Relaxed structures: MgGeN2

Films of MgGeN2 with (11-20) faces were cut to different thicknesses. Each has the bulk's composition, and bare surfaces. Indices refer to the conventional cell of the ordered crystal (P3m1). The in-plane lattice was held at the bulk's, and all atoms relaxed.

The (11-20) surface of MgGeN2 (P3m1), 4.9 Å film, relaxed in PBE (GPAW):
12
Lattice="5.4174 0 0 0 5.62 0 0 0 16.2445" pbc="T T F"
N 1.906 0.882 6.35
Mg 2.722 2.735 6.527
N 4.76 2.781 6.6
Ge 0.201 1.158 6.696
Ge 0.082 3.728 8.122
N 1.916 3.7 8.122
Mg 2.621 5.584 8.122
N 4.804 5.595 8.122
Ge 0.201 1.158 9.549
N 4.76 2.781 9.644
Mg 2.722 2.735 9.717
N 1.906 0.882 9.895

The (11-20) surface of MgGeN2 (P3m1), 6.5 Å film, relaxed in PBE (GPAW):
16
Lattice="5.4174 0 0 0 5.62 0 0 0 17.8667" pbc="T T F"
N 1.901 0.898 6.293
Mg 2.71 2.729 6.533
N 4.723 2.737 6.719
Ge 0.226 1.138 6.768
Mg 2.646 0.001 8.044
N 1.93 3.727 8.095
Ge 0.115 3.763 8.064
N 4.819 5.613 8.095
N 1.93 0.917 9.772
Ge 0.115 0.953 9.803
Mg 2.646 2.811 9.823
N 4.819 2.803 9.772
Ge 0.226 3.948 11.099
N 4.723 5.547 11.147
Mg 2.71 5.539 11.334
N 1.901 3.708 11.574

The (11-20) surface of MgGeN2 (P3m1), 8.1 Å film, relaxed in PBE (GPAW):
20
Lattice="5.4174 0 0 0 5.62 0 0 0 19.489" pbc="T T F"
N 1.884 0.887 6.27
Mg 2.705 2.725 6.488
N 4.712 2.733 6.729
Ge 0.222 1.151 6.773
N 1.932 3.732 8.03
Mg 2.642 5.616 8.024
Ge 0.121 3.741 8.106
N 4.818 5.608 8.15
N 1.951 0.917 9.744
Ge 0.142 0.957 9.744
Mg 2.653 2.842 9.744
N 4.852 2.845 9.744
N 4.818 5.608 11.339
Ge 0.121 3.741 11.383
N 1.932 3.732 11.459
Mg 2.642 5.616 11.465
Ge 0.222 1.151 12.716
N 4.712 2.733 12.759
Mg 2.705 2.725 13.001
N 1.884 0.887 13.219

The (11-20) surface of MgGeN2 (P3m1), 9.7 Å film, relaxed in PBE (GPAW):
24
Lattice="5.4174 0 0 0 5.62 0 0 0 21.1112" pbc="T T F"
N 1.868 0.886 6.243
Mg 2.691 2.717 6.484
Ge 0.219 1.14 6.793
N 4.69 2.715 6.782
N 1.924 3.736 8.019
Mg 2.648 5.616 7.99
Ge 0.117 3.75 8.115
N 4.816 5.603 8.158
N 1.964 0.932 9.683
Mg 2.659 2.843 9.722
Ge 0.163 0.948 9.774
N 4.846 2.833 9.792
N 4.846 0.023 11.32
Ge 0.163 3.758 11.337
Mg 2.659 0.033 11.389
N 1.964 3.742 11.428
Ge 0.117 0.94 12.996
N 4.816 2.793 12.954
N 1.924 0.926 13.092
Mg 2.648 2.806 13.121
Ge 0.219 3.95 14.319
N 4.69 5.525 14.33
Mg 2.691 5.527 14.627
N 1.868 3.696 14.868
